Relaxed structures: Pb2TlTaO6

In Pb2TlTaO6, every Tl atom was replaced by Sc or Bi. Each began in the structure of Pb2TlTaO6, and the atoms and the lattice relaxed within its symmetry.

Pb2ScTaO6 (Fm-3m), held on the lattice of Pb2TlTaO6, relaxed in PBE (GPAW):
{"group": "Fm-3m", "cell": {"a": 8.41}, "sites": [["O", "24e", 0, 0, 0.2579], ["Pb", "8c", 0.25, 0.25, 0.25], ["Sc", "4a", 0, 0, 0], ["Ta", "4b", 0, 0, 0.5]]}
